Relaxed structures: YScRuAg

One point defect at a time was put into YScRuAg: Y interstitial; B interstitial. The perfect cell has 32 atoms. Its lattice was held, and the atoms relaxed.

YScRuAg (P4mm), relaxed in PBEsol:
{"group": "P4mm", "cell": {"a": 3.299, "c": 7.083}, "sites": [["Ag", "1b", 0.5, 0.5, 0.3025], ["Ru", "1b", 0.5, 0.5, 0.7581], ["Sc", "1a", 0, 0, 0.5544], ["Y", "1a", 0, 0, 0.0032]]}

YScRuAg (P4mm), relaxed in r2SCAN+D3(BJ)-ATM:
{"group": "P4mm", "cell": {"a": 3.325, "c": 7.116}, "sites": [["Ag", "1b", 0.5, 0.5, 0.3027], ["Ru", "1b", 0.5, 0.5, 0.7577], ["Sc", "1a", 0, 0, 0.5549], ["Y", "1a", 0, 0, 0.0029]]}

A neutral Y interstitial in YScRuAg (P4mm), 32-atom cell, relaxed in r2SCAN:
33
Lattice="-6.6706 6.6706 0 -6.6706 -6.6706 0 6.6706 0 7.1553" pbc="T T T"
Y -9.852 -3.221 0.047
Y -3.489 -3.221 0.047
Y -6.671 -3.529 0.078
Y -6.671 -0.344 0.437
Ru -1.721 -1.737 1.506
Ru -4.949 4.934 1.506
Ru -4.997 -5.018 1.814
Ru -8.332 1.622 1.759
Ru -5.009 1.622 1.759
Ru -1.673 1.653 1.814
Ru -8.361 -1.683 1.95
Ru -4.98 -1.683 1.95
Sc 0 -0.315 2.579
Sc -3.201 -3.281 3.095
Sc -6.671 3.247 3.084
Sc -3.47 3.389 3.095
Sc -10.084 0.036 3.23
Sc -3.257 0.036 3.23
Sc -6.671 -3.351 3.294
Sc -6.671 -0.022 3.403
Ag -1.616 -4.932 4.97
Ag -1.547 -1.811 4.986
Ag 1.547 -1.811 4.986
Ag -4.815 -1.683 5.04
Y 0 0.657 4.979
Ag -5.055 1.739 4.97
Ag -2.23 2.125 5.037
Ag 2.23 2.125 5.037
Ag -1.855 4.988 5.04
Y -6.671 -0.102 6.82
Y -3.285 0.118 7.132
Y 3.284 0.118 7.132
Y 0 3.193 7.072

A neutral Y interstitial in YScRuAg (P4mm), 32-atom cell, relaxed in PBEsol:
33
Lattice="-6.5971 6.5971 0 -6.5971 -6.5971 0 6.5971 0 7.0825" pbc="T T T"
Y -9.73 -3.181 0.041
Y -3.464 -3.181 0.041
Y -6.597 -3.504 0.08
Y -6.597 -0.349 0.422
Ru -1.702 -1.717 1.469
Ru -4.895 4.88 1.469
Ru -8.242 1.601 1.738
Ru -4.952 1.601 1.738
Ru -4.938 -4.956 1.803
Ru -1.659 1.641 1.803
Ru -8.271 -1.661 1.936
Ru -4.923 -1.661 1.936
Sc 0 -0.315 2.562
Sc -6.597 3.21 3.046
Sc -3.149 -3.233 3.066
Sc -3.448 3.364 3.066
Sc -9.98 0.039 3.206
Sc -3.214 0.039 3.206
Sc -6.597 -3.315 3.279
Sc -6.597 -0.033 3.372
Ag -1.592 -4.884 4.92
Ag -1.521 -1.799 4.947
Ag 1.522 -1.799 4.947
Y 0 0.646 4.937
Ag -5.005 1.713 4.92
Ag -4.751 -1.656 4.992
Ag -2.208 2.11 4.981
Ag 2.208 2.11 4.981
Ag -1.847 4.941 4.992
Y -6.597 -0.115 6.755
Y -3.241 0.125 7.049
Y 3.241 0.125 7.049
Y 0 3.139 6.979

A neutral B interstitial in YScRuAg (P4mm), 32-atom cell, relaxed in r2SCAN:
{"group": "Fmm2", "cell": {"a": 13.341, "b": 13.341, "c": 14.311}, "sites": [["Ag", "8c", 0, 0.1243, 0.7295], ["Ag", "8c", 0, 0.1253, 0.2227], ["Ag", "16e", 0.2496, 0.1258, 0.2285], ["B", "4a", 0, 0, 0.9988], ["Ru", "8c", 0, 0.1229, 0.5007], ["Ru", "8c", 0, 0.1419, 0.0004], ["Ru", "16e", 0.2497, 0.1257, 0.9995], ["Sc", "8d", 0.1236, 0, 0.6016], ["Sc", "8d", 0.1346, 0, 0.1058], ["Sc", "16e", 0.1272, 0.2452, 0.603], ["Y", "8d", 0.1224, 0, 0.3778], ["Y", "8d", 0.1315, 0, 0.8719], ["Y", "16e", 0.1259, 0.2464, 0.3761]]}

A neutral B interstitial in YScRuAg (P4mm), 32-atom cell, relaxed in PBEsol:
{"group": "Fmm2", "cell": {"a": 13.194, "b": 13.194, "c": 14.165}, "sites": [["Ag", "8c", 0, 0.1242, 0.7299], ["Ag", "8c", 0, 0.125, 0.2229], ["Ag", "16e", 0.2492, 0.1254, 0.2286], ["B", "4a", 0, 0, 0.9979], ["Ru", "8c", 0, 0.1225, 0.5008], ["Ru", "8c", 0, 0.1439, 0.0001], ["Ru", "16e", 0.2496, 0.1257, 0.9994], ["Sc", "8d", 0.1237, 0, 0.6023], ["Sc", "8d", 0.1338, 0, 0.1058], ["Sc", "16e", 0.1272, 0.2452, 0.6038], ["Y", "8d", 0.1223, 0, 0.3774], ["Y", "8d", 0.1315, 0, 0.8716], ["Y", "16e", 0.126, 0.2465, 0.3754]]}

A neutral B interstitial in YScRuAg (P4mm), 32-atom cell, relaxed in r2SCAN+D3(BJ)-ATM:
{"group": "Fmm2", "cell": {"a": 13.3, "b": 13.3, "c": 14.231}, "sites": [["Ag", "8c", 0, 0.1243, 0.7298], ["Ag", "8c", 0, 0.1253, 0.2228], ["Ag", "16e", 0.2496, 0.1259, 0.2286], ["B", "4a", 0, 0, 0.9988], ["Ru", "8c", 0, 0.1228, 0.5007], ["Ru", "8c", 0, 0.1422, 0.0003], ["Ru", "16e", 0.2497, 0.1256, 0.9995], ["Sc", "8d", 0.1236, 0, 0.602], ["Sc", "8d", 0.1345, 0, 0.1062], ["Sc", "16e", 0.1272, 0.2452, 0.6033], ["Y", "8d", 0.1223, 0, 0.3773], ["Y", "8d", 0.1315, 0, 0.8716], ["Y", "16e", 0.1259, 0.2463, 0.3756]]}
